Relaxed structures: HgSnSe

In HgSnSe, a fraction x of the Hg atoms was replaced by Cd. Every composition used one cell of 12 atoms with 4 of these sites, and the atoms and the lattice relaxed.

HgSnSe (P3m1), relaxed in PBEsol (our DFT code):
{"group": "P3m1", "cell": {"a": 4.117, "c": 5.34}, "sites": [["Hg", "1a", 0, 0, 0.9888], ["Se", "1c", "2/3", "1/3", 0.635], ["Sn", "1b", "1/3", "2/3", 0.3432]]}

HgSnSe (P3m1), relaxed in HSEsol (our DFT code):
{"group": "P3m1", "cell": {"a": 4.151, "c": 5.334}, "sites": [["Hg", "1a", 0, 0, 0.0088], ["Se", "1c", "2/3", "1/3", 0.373], ["Sn", "1b", "1/3", "2/3", 0.6513]]}

CdHg3Sn4Se4 (P3m1), relaxed in r2SCAN (our DFT code):
{"group": "P3m1", "cell": {"a": 8.423, "c": 5.428}, "sites": [["Cd", "1a", 0, 0, 0.0309], ["Hg", "3d", 0.002, 0.501, 0.0003], ["Se", "1b", "1/3", "2/3", 0.3675], ["Se", "3d", 0.3199, 0.1599, 0.376], ["Sn", "1c", "2/3", "1/3", 0.6529], ["Sn", "3d", 0.161, 0.322, 0.6507]]}

CdHg3Sn4Se4 (P3m1), relaxed in HSE06 (our DFT code):
{"group": "P3m1", "cell": {"a": 8.485, "c": 5.491}, "sites": [["Cd", "1a", 0, 0, 0.0304], ["Hg", "3d", 0.0011, 0.5006, 0.0018], ["Se", "1b", "1/3", "2/3", 0.3743], ["Se", "3d", 0.3196, 0.1598, 0.382], ["Sn", "1c", "2/3", "1/3", 0.6431], ["Sn", "3d", 0.1614, 0.3227, 0.6442]]}

CdHgSn2Se2 (Pm), relaxed in PBEsol (our DFT code):
{"group": "Pm", "cell": {"a": 5.387, "b": 4.036, "c": 7.048, "beta": 90.14}, "sites": [["Cd", "1a", 0.0357, 0, 0.9921], ["Hg", "1b", 0.0071, 0.5, 0.5066], ["Se", "1a", 0.3484, 0, 0.6752], ["Se", "1b", 0.3499, 0.5, 0.1639], ["Sn", "1a", 0.6717, 0, 0.3184], ["Sn", "1b", 0.6533, 0.5, 0.8438]]}

CdHgSn2Se2 (Pm), relaxed in HSEsol (our DFT code):
{"group": "Pm", "cell": {"a": 5.392, "b": 4.049, "c": 7.17, "beta": 90.63}, "sites": [["Cd", "1a", 0.0377, 0, 0.9897], ["Hg", "1b", 0.0023, 0.5, 0.5089], ["Se", "1a", 0.3416, 0, 0.689], ["Se", "1b", 0.3626, 0.5, 0.1623], ["Sn", "1a", 0.6837, 0, 0.3033], ["Sn", "1b", 0.6381, 0.5, 0.8469]]}

Cd3HgSn4Se4 (P3m1), relaxed in r2SCAN (our DFT code) (doubtful: this method may have relaxed the cell to another structure than the given one):
{"group": "P3m1", "cell": {"a": 8.464, "c": 5.523}, "sites": [["Cd", "3d", 0.1797, 0.3595, 0.039], ["Hg", "1c", "2/3", "1/3", 0.9579], ["Se", "1a", 0, 0, 0.386], ["Se", "3d", 0.0238, 0.5119, 0.3162], ["Sn", "1b", "1/3", "2/3", 0.5825], ["Sn", "3d", 0.2747, 0.1374, 0.7134]]}

Cd3HgSn4Se4 (P3m1), relaxed in HSE06 (our DFT code) (doubtful: this method may have relaxed the cell to another structure than the given one):
{"group": "P3m1", "cell": {"a": 8.561, "c": 5.566}, "sites": [["Cd", "3d", 0.1825, 0.365, 0.9588], ["Hg", "1c", "2/3", "1/3", 0.0494], ["Se", "1a", 0, 0, 0.6099], ["Se", "3d", 0.0277, 0.5138, 0.6887], ["Sn", "1b", "1/3", "2/3", 0.4293], ["Sn", "3d", 0.2639, 0.132, 0.2789]]}

CdSnSe (P3m1), relaxed in PBEsol (our DFT code):
{"group": "P3m1", "cell": {"a": 3.965, "c": 5.481}, "sites": [["Cd", "1b", "1/3", "2/3", 0.0314], ["Se", "1c", "2/3", "1/3", 0.3356], ["Sn", "1a", 0, 0, 0.666]]}

CdSnSe (P3m1), relaxed in GAM (VASP):
{"group": "P3m1", "cell": {"a": 4.408, "c": 6.092}, "sites": [["Cd", "1a", 0, 0, 0.9883], ["Se", "1c", "2/3", "1/3", 0.604], ["Sn", "1b", "1/3", "2/3", 0.3747]]}

CdSnSe (P3m1), relaxed in r2SCAN (our DFT code):
{"group": "P3m1", "cell": {"a": 4.047, "c": 5.492}, "sites": [["Cd", "1a", 0, 0, 0.9702], ["Se", "1c", "2/3", "1/3", 0.6603], ["Sn", "1b", "1/3", "2/3", 0.3364]]}

CdSnSe (P3m1), relaxed in HSEsol (our DFT code):
{"group": "P3m1", "cell": {"a": 3.951, "c": 5.506}, "sites": [["Cd", "1a", 0, 0, 0.9668], ["Se", "1b", "1/3", "2/3", 0.6643], ["Sn", "1c", "2/3", "1/3", 0.3359]]}

CdSnSe (P3m1), relaxed in HSE06 (our DFT code):
{"group": "P3m1", "cell": {"a": 4.037, "c": 5.561}, "sites": [["Cd", "1c", "2/3", "1/3", 0.0334], ["Se", "1b", "1/3", "2/3", 0.3406], ["Sn", "1a", 0, 0, 0.6591]]}
